Magnetic moments of MgMn6Ge6 (P6/mmm)

The starting structure is Materials Project mp-1211250.

Method
VASP relaxed the atoms and the lattice in PBE, with PBE PAW potentials (Mg, Mn_pv, Ge_d), a 520 eV cutoff, Gaussian smearing of 0.1 eV and 6×6×3 k-points along the computed cell's own vectors. The spins are collinear and spin–orbit coupling is left out, so no moment has an orbital part. An atom's moment is the part within a sphere round it, so the atoms' moments needn't add up to the cell's. In a test, such moments on V to Ni lay typically 0.2 to 0.4 μB from measured ordered moments. In a test, a search of spin orders like the one below ended with antiparallel spins for three in four known antiferromagnets, and with parallel ones for seven in eight ferromagnets.

Computing times, on virtual CPUs of a shared Intel Xeon server
Method | k-points | Work | Runs | Total CPU time
PBE (VASP) | 6×6×3 | 1 cell of 13 atoms, relaxed | 5 | 2.3 h
A total includes any relaxation, mostly from another method's geometry, and further runs for band edges, spin states, other properties or references, whose cells and meshes can differ.

The PBE formation energy is against the pure elements, each relaxed by the same method, and has no fitted corrections. In a test on known compounds, such values lay typically 0.05 eV per atom from measured enthalpies, and over 0.18 in one case of ten. It doesn't show whether the crystal is stable against other compounds.

Results
Net spin moment of the 13-atom cell: PBE gives 12.26 μB
Formation energy: PBE gives −0.151 eV/atom
Volume: PBE gives 14.31 Å³ per atom

In PBE the state given has parallel spins, and no gap or one of under 0.1 eV. Its spins started with sizes of 4 μB on Mn. The crystal was first relaxed from a start with parallel spins, and two other patterns of signs were then tried at that geometry. The first state is the one given. The nearest other had antiparallel spins that cancel, and lay 19 meV per atom of Mn above it. An order that wasn't tried may lie lower. The relaxation kept the symmetry of the atoms and their starting spins. Any distortions of under 0.02 Å were then averaged out.

Structure
The crystal is hexagonal, P6/mmm (No. 191), with a = 5.161 Å, c = 8.063 Å. These and the sites are of the conventional cell, and the computed one has 13 atoms.

Element | Site | Position | Spin moment in PBE (μB)
Mg | 1a | 0, 0, 0 | −0.02
Mn | 6i | 0, 1/2, 0.2498 | 2.15
Ge | 2e | 0, 0, 0.3346 | −0.12
Ge | 2d | 1/3, 2/3, 1/2 | −0.10
Ge | 2c | 1/3, 2/3, 0 | −0.10